Computed properties of Sc3PtO (Pm-3m)

Sc3PtO was derived from Sc3SnO (Pm-3m) by replacing Sn by Pt.

How was it computed?
The geometry is from r2SCAN (our DFT code, 500 eV cutoff) under symmetry constraints. Values from PBEsol (our DFT code) follow a separate relaxation.

Computing times, on virtual CPUs of a shared AMD EPYC server
Method | k-points | One run
r2SCAN (our DFT code) | 8×8×8 | 15 s on 1 CPU
r2SCAN (VASP) | 8×8×8 | not given
PBEsol (our DFT code) | 8×8×8 | 11 s on 1 CPU
SCAN (VASP) | 8×8×8 | not given
HSE06 (our DFT code) | 7×7×7 | 33 s on 2 CPUs
HISS (our DFT code) | 7×7×7 | 38 s on 2 CPUs
One run is the wall time to compute the 5-atom cell from scratch, at fixed geometry with those k-points, plus any analysis of its bands, orbitals and charges, which differs between methods.

A machine-learned potential finds that this structure, once disturbed, distorts and gains at least 75 meV per atom. The plasma energy is the unscreened one, from the bands' slopes on the Fermi surface, which was sampled on a fine grid of its own, and not on the k-mesh. It is not the plasmon's energy, which is shifted by transitions between bands. Among metals that have been measured, Drude fits to optical data mostly come within 10% of such values for simple and noble metals. They are up to about 40% lower for transition metals and their compounds, and lower still for strongly correlated ones. Spin-orbit coupling can matter with Pt: in tests on metals with 5d elements, it lowered the plasma energy by 5% typically and 17% at most. The product ρλ of resistivity and mean free path follows from the Fermi surface alone, which was sampled on a fine grid of its own, and not on the k-mesh. It assumes one mean free path λ for all electrons, and gives neither ρ nor λ by itself. The smaller it is, the less resistivity a thin film's or wire's surfaces add. As a guide to real films it is rough: among metals that have been measured, fits to resistivity against thickness match it for some, and are larger for most, at times tenfold. Spin-orbit coupling can matter with Pt: in tests on W and Pt, it raised ρλ by 10 to 25%.

Where are the atoms?
The crystal is cubic (Pm-3m). Its primitive cell in POSCAR format:
Sc3PtO
1.0
4.3121 0 0
0 4.3121 0
0 0 4.3121
O Sc Pt
1 3 1
Direct
0.5 0.5 0.5
0 0.5 0.5
0.5 0 0.5
0.5 0.5 0
0 0 0

What does the calculation predict?
Property | r2SCAN | PBEsol
Formation energy (eV/atom) | −1.887 | −1.780
Volume per atom (Å³) | 16.04 | 15.65
Drude plasma energy (mean over directions), in eV | 3.84 | 3.98
Resistivity times mean free path, ρλ (mean over directions), in 10⁻¹⁶ Ω m² | 9.96 | 9.48

It has no band gap in r2SCAN, and the states at the Fermi level are mainly Sc d. It has none in HSE06 or HISS either.

What is known of its stability?
At 0 K, PBEsol finds no imaginary vibration at the zone centre, though the machine-learned potential MACE-MPA-0 finds it unstable, with imaginary vibration in a supercell of 40 atoms (down to 121i cm⁻¹).